BaY2O4 (Fd-3m)

The starting structure is a calculated one from the Open Quantum Materials Database.

The geometry is from r2SCAN (500 eV cutoff) under symmetry constraints. Values from the hybrid HSE06 follow a separate relaxation.

Computing times, on virtual CPUs of a shared AMD EPYC server
Method | k-points | One run
r2SCAN | 5×5×5 | 36 s on 1 CPU
r2SCAN+D3(BJ)-ATM | 5×5×5 | 17 s on 1 CPU
r2SCAN50 | 3×3×3 | 58 s on 2 CPUs
HSE06 | 3×3×3 | 53 s on 1 CPU
One run is the wall time to compute the 14-atom cell from scratch, at fixed geometry with those k-points, plus any analysis of its bands, orbitals and charges, which differs between methods. Semilocal runs correct the energies, forces and stresses of r2SCAN50 and HSE06 for a coarse k-mesh, and a single run's time leaves them out.

For the thermal conductivity, force constants were fitted to randomly displaced supercells, with k-meshes of their own, for the phonons' Boltzmann equation with three-phonon, four-phonon and isotope scattering. The crystal is perfect, ordered and at its 0 K volume, and conduction and scattering by electrons are left out. With r2SCAN or PBEsol, half of about 90 measured crystals came within a fifth and nine in ten within a factor of 2, not counting the softest and most anharmonic, for which no value is given. Heat that tunnels between modes is added, by Wigner's formula. The HSE06 k-mesh is coarse, which can put its gap about 0.05 eV off.

The crystal is cubic (Fd-3m). Its primitive cell in extended XYZ format, in Å:
14
Lattice="0 4.9781 4.9781 4.9781 0 4.9781 4.9781 4.9781 0" pbc="T T T"
O 8.917 8.917 8.917
O 3.529 3.529 3.529
O 3.529 6.428 6.428
O 8.917 6.018 6.018
O 6.018 6.018 8.917
O 6.428 6.428 3.529
O 6.428 3.529 6.428
O 6.018 8.917 6.018
Y 1.245 1.245 1.245
Y 1.245 3.734 3.734
Y 3.734 3.734 1.245
Y 3.734 1.245 3.734
Ba 7.467 7.467 7.467
Ba 4.978 4.978 4.978

Property | Method and value
Band gap (eV) | r2SCAN gives 3.89, HSE06 gives 4.84
Formation energy (eV/atom) | r2SCAN gives −3.566, HSE06 gives −3.416
Volume per atom (Å³) | r2SCAN gives 17.62, HSE06 gives 17.50
Mean lattice thermal conductivity at 300 K (W/(m K)) | r2SCAN gives 9.15

In r2SCAN the gap is indirect; the valence edge is mainly O p. r2SCAN50 typically makes a semiconductor's gap 2.2 eV too wide. The hybrid r2SCAN50 in a DFT program disagrees on the band gap, giving 7.92 eV.

At 0 K, r2SCAN finds no imaginary vibration at the zone centre, though the machine-learned potential PET-OMat-S finds it unstable against strain.